Computed properties of Pb2GeO4 (Fddd)

This crystal was built from Ca2GeO4 (Fddd) by replacing Ca by Pb.

We optimised the atoms and lattice with plane-wave PBEsol, keeping the symmetry. For comparison we relaxed it with the hybrid HSE06 and the machine-learned potential SevenNet-0.

Computing times, on virtual CPUs of a shared AMD EPYC server
Method | k-points | One run
PBEsol | 5×5×5 | 47 s on 1 CPU
r2SCAN | 5×5×5 | 42 s on 1 CPU
PBEsol0 | 3×3×3 | 77 s on 1 CPU
HSE06 | 3×3×3 | 73 s on 1 CPU
SevenNet-0 | n/a | under 1 s on 1 CPU
One run is the wall time to compute the 14-atom cell from scratch, at fixed geometry with those k-points, plus any analysis of its bands, orbitals and charges, which differs between methods. Semilocal runs correct the energies, forces and stresses of PBEsol0 and HSE06 for a coarse k-mesh, and a single run's time leaves them out.

A machine-learned potential finds that this structure, once disturbed, distorts and gains at least 6 meV per atom. Spin-orbit coupling is left out of the properties listed below, though the crystal holds Pb. The HSE06 k-mesh is coarse, which can put its gap about 0.05 eV off.

Band gap (eV): PBEsol gives 1.97, HSE06 gives 3.15
Formation energy (eV/atom): PBEsol gives −1.410, HSE06 gives −1.347, SevenNet-0 gives −1.430
Volume per atom (Å³): PBEsol gives 16.15, HSE06 gives 16.55, SevenNet-0 gives 17.04
Harmonic-mean electron mass (m_e): PBEsol gives 0.538, HSE06 gives 0.524
Harmonic-mean hole mass (m_e): PBEsol gives 0.97, HSE06 gives 0.94
Long-wavelength refractive index: PBEsol gives 2.39

In PBEsol the gap is nearly direct; the valence edge is mainly O p and Pb s.

At 0 K, PBEsol finds it unstable, with imaginary vibration at the zone centre (down to 30i cm⁻¹).

The crystal is orthorhombic (Fddd). Its primitive cell in POSCAR format:
Pb2GeO4
1.0
0 4.9331 6.6144
3.464 0 6.6144
3.464 4.9331 0
O Pb Ge
8 4 2
Direct
0.3102 0.829 0.4562
0.9398 0.421 0.7938
0.829 0.3102 0.4045
0.421 0.9398 0.8455
0.4045 0.4562 0.829
0.8455 0.7938 0.421
0.4562 0.4045 0.3102
0.7938 0.8455 0.9398
0.0732 0.4268 0.0732
0.1768 0.8232 0.1768
0.4268 0.0732 0.4268
0.8232 0.1768 0.8232
0.75 0.75 0.75
0.5 0.5 0.5